Relaxed structures: WMoSe2Te2

Superlattices of WMoSe2Te2 and WMoS2Te2 were built with (0001) interfaces. Each has n planes of Se and then n of S, and n was varied. Each stands free: its atoms and lattice relaxed, so the two kinds of layer share one in-plane lattice. The two pure crystals are given unstrained, in the same structure.

WMoSeSTe2 (P3m1), 1 + 1 superlattice, relaxed in PBE+D3(BJ) (VASP):
{"group": "P3m1", "cell": {"a": 3.353, "c": 13.001}, "sites": [["Mo", "1a", 0, 0, 0.7358], ["S", "1b", "1/3", "2/3", 0.6233], ["Se", "1a", 0, 0, 0.1197], ["Te", "1a", 0, 0, 0.3927], ["Te", "1b", "1/3", "2/3", 0.8823], ["W", "1b", "1/3", "2/3", 0.2462]]}

WMoSeSTe2 (P3m1), 2 + 2 superlattice, relaxed in PBE+D3(BJ) (VASP):
{"group": "P3m1", "cell": {"a": 3.352, "c": 26.021}, "sites": [["Mo", "1a", 0, 0, 0.3698], ["Mo", "1a", 0, 0, 0.8707], ["S", "1a", 0, 0, 0.5597], ["S", "1b", "1/3", "2/3", 0.3136], ["Se", "1a", 0, 0, 0.0619], ["Se", "1b", "1/3", "2/3", 0.808], ["Te", "1a", 0, 0, 0.1984], ["Te", "1a", 0, 0, 0.6899], ["Te", "1b", "1/3", "2/3", 0.443], ["Te", "1b", "1/3", "2/3", 0.9435], ["W", "1b", "1/3", "2/3", 0.1251], ["W", "1b", "1/3", "2/3", 0.6163]]}
